NaAuCl2 (P3m1)

This crystal was derived from LiCuCl2 (P3m1; itself made from CuCl by substitution) by replacing Li by Na, then replacing Cu by Au.

Method
GPAW relaxed the cell in PBE, with GPAW's PBE PAW data sets, plane waves to 550 eV, Gaussian smearing of 0.02 eV. That geometry also served for the hybrid PBEsol0 (VASP). A copy was also relaxed with PBE+SOC (our DFT code) and the machine-learned potential MACE-MPA-0.

Computing times, on virtual CPUs of a shared Intel Xeon (Granite Rapids) server
Method | k-points | One run
PBE (GPAW) | 7×7×4 | 48 s on 1 CPU
PBE+SOC (our DFT code) | 7×7×4 | not given
r2SCAN (GPAW) | 7×7×4 | 2.9 min on 1 CPU
PBEsol0 (VASP) | 4×4×2 | not given
MACE-MPA-0 | n/a | under 1 s on 1 CPU
One run is the wall time to compute the 4-atom cell from scratch, at fixed geometry with those k-points, plus any analysis of its bands, orbitals and charges, which differs between methods.

A machine-learned potential finds that this structure, once disturbed, distorts and gains at least 164 meV per atom.

Properties
Property | PBE | PBEsol0 | PBE+SOC | MACE-MPA-0
Band gap (eV) | 0.30 | 2.23 | 0.00 | n/a
Formation energy (eV/atom) | −0.852 | n/a | −0.814 | −0.920
Volume per atom (Å³) | 28.26 | n/a | 28.11 | 28.85
Harmonic-mean electron mass (m_e) | 0.137 | n/a | n/a | n/a
Highest TO phonon at Γ (cm⁻¹) | 223 | n/a | n/a | 229

In PBE the gap is direct; the valence edge is mainly Au d and Cl p; the conduction edge is mainly Au s. Local-orbital LDA in the program SIESTA has no result, as it relaxes the crystal to another structure.

Stability
At 0 K, PBE finds it unstable, with imaginary vibration at the zone centre (down to 45i cm⁻¹).

Structure
The crystal is trigonal (P3m1). Its primitive cell in extended XYZ format, in Å:
4
Lattice="4.4432 0 0 -2.2216 -3.8479 0 0 0 -6.6109" pbc="T T T"
Na 0 -2.565 -4.024
Cl 0 0 -3.385
Cl 0 -2.565 -0.207
Au 0 0 -0.648

Na has 4 Cl at 2.64 to 2.79 Å; Au has 4 Cl at 2.60 to 2.74 Å.